Sn2SiSSe5 (P3m1)

Sn2SiSSe5 was modelled from Sn2GeSSe5 (P3m1; itself made from SnSe2 by substitution) by replacing Ge by Si.

Method
Our DFT code relaxed the cell in r2SCAN+rVV10, with our DFT code's soft PAW datasets, plane waves to 500 eV, Gaussian smearing of 0.02 eV. That geometry also served for the hybrid HSE06 (VASP). A copy was also relaxed with rVV10 (our DFT code).

Computing times, on virtual CPUs of a shared AMD EPYC server
Method | k-points | One run
r2SCAN+rVV10 (our DFT code) | 8×8×2 | 97 s on 1 CPU
rVV10 (our DFT code) | 8×8×2 | 53 s on 1 CPU
revTPSS (VASP) | 8×8×2 | not given
mBEEF (VASP) | 8×8×2 | not given
CAM-B3LYP (VASP) | 4×4×1 | not given
HSE06 (VASP) | 4×4×1 | not given
One run is the wall time to compute the 9-atom cell from scratch, at fixed geometry with those k-points, plus any analysis of its bands, orbitals and charges, which differs between methods.

The formation energy's elemental references include the S8 molecule.

Properties
Band gap (eV): r2SCAN+rVV10 gives 0.45, HSE06 gives 0.88, rVV10 gives 0.19
Formation energy (eV/atom): r2SCAN+rVV10 gives −0.394, rVV10 gives −0.255
Volume per atom (Å³): r2SCAN+rVV10 gives 24.17, rVV10 gives 24.82
Bulk modulus (GPa): r2SCAN+rVV10 gives 35, rVV10 gives 36

In r2SCAN+rVV10 the gap is indirect; the valence edge is mainly Se p; the conduction edge is mainly Si s, Se p and S p. CAM-B3LYP typically makes a semiconductor's gap 2.5 eV too wide. The hybrid CAM-B3LYP in the program VASP disagrees on the band gap, giving 3.54 eV.

Stability
At 0 K, rVV10 finds no imaginary vibration at the zone centre.

Structure
The crystal is trigonal, P3m1 (No. 156), with a = 3.681 Å, c = 18.530 Å. Its sites are S 1a (0, 0, 0.2617); Si 1b (1/3, 2/3, 0.3280); Se 1c (2/3, 1/3, 0.0956), 1a (0, 0, 0.5739), 1c (2/3, 1/3, 0.4015), 1a (0, 0, 0.9205), 1c (2/3, 1/3, 0.7490); Sn 1b (1/3, 2/3, 0.0082), 1b (1/3, 2/3, 0.6615).